Relaxed structures: LaYV2O8

Films of LaYV2O8 with (100) faces were cut to different thicknesses. Each has the bulk's composition, and bare surfaces. The in-plane lattice was held at the bulk's, and all atoms relaxed.

The (100) surface of LaYV2O8 (I-4m2), 3.6 Å film, relaxed in PBEsol (Quantum ESPRESSO):
12
Lattice="7.2669 0 0 0 6.3619 0 0 0 15.7028" pbc="T T F"
O 3.633 5.282 6.584
O 0 5.919 6.6
V 3.633 0.024 7.851
O 2.283 1.14 7.851
O 4.984 1.14 7.851
Y 0 1.394 7.851
La 3.633 3.311 7.851
O 1.277 3.584 7.851
O 5.989 3.584 7.851
V 0 4.773 7.851
O 3.633 5.282 9.119
O 0 5.919 9.103

The (100) surface of LaYV2O8 (I-4m2), 7.3 Å film, relaxed in PBEsol (Quantum ESPRESSO):
24
Lattice="7.2669 0 0 0 6.3619 0 0 0 19.3391" pbc="T T F"
O 0 5.981 6.52
O 3.633 5.29 6.703
O 1.282 3.612 7.608
O 5.985 3.612 7.608
V 0 4.779 7.675
V 3.633 0.016 7.941
O 2.287 1.098 7.866
O 4.98 1.098 7.866
Y 0 1.543 7.887
La 3.633 3.214 7.967
O 0 5.825 9.066
O 3.633 5.284 9.305
O 0 2.103 10.034
O 3.633 2.644 10.273
La 0 0.033 11.372
V 0 3.197 11.398
O 1.346 4.279 11.473
O 5.921 4.279 11.473
Y 3.633 4.724 11.452
O 2.351 0.431 11.731
O 4.916 0.431 11.731
V 3.633 1.598 11.664
O 0 2.109 12.637
O 3.633 2.8 12.819

The (100) surface of LaYV2O8 (I-4m2), 10.9 Å film, relaxed in PBEsol (Quantum ESPRESSO):
36
Lattice="7.2669 0 0 0 6.3619 0 0 0 22.9755" pbc="T T F"
O 0 5.996 6.575
O 3.633 5.316 6.663
O 1.277 3.614 7.659
O 5.99 3.614 7.659
V 0 4.787 7.725
V 3.633 0.032 7.918
O 2.284 1.115 7.859
O 4.982 1.115 7.859
Y 0 1.534 7.95
La 3.633 3.244 7.888
O 0 5.821 9.116
O 3.633 5.298 9.264
O 0 2.083 10.143
O 3.633 2.708 10.198
O 2.344 0.472 11.488
O 4.923 0.472 11.488
V 3.633 1.585 11.488
V 0 3.146 11.488
O 1.343 4.196 11.488
O 5.924 4.196 11.488
Y 3.633 4.766 11.488
La 0 6.307 11.488
O 0 2.083 12.833
O 3.633 2.708 12.777
O 3.633 5.298 13.711
O 0 5.821 13.859
Y 0 1.534 15.026
V 3.633 0.032 15.058
O 2.284 1.115 15.117
O 4.982 1.115 15.117
La 3.633 3.244 15.088
O 1.277 3.614 15.316
O 5.99 3.614 15.316
V 0 4.787 15.251
O 3.633 5.316 16.313
O 0 5.996 16.401
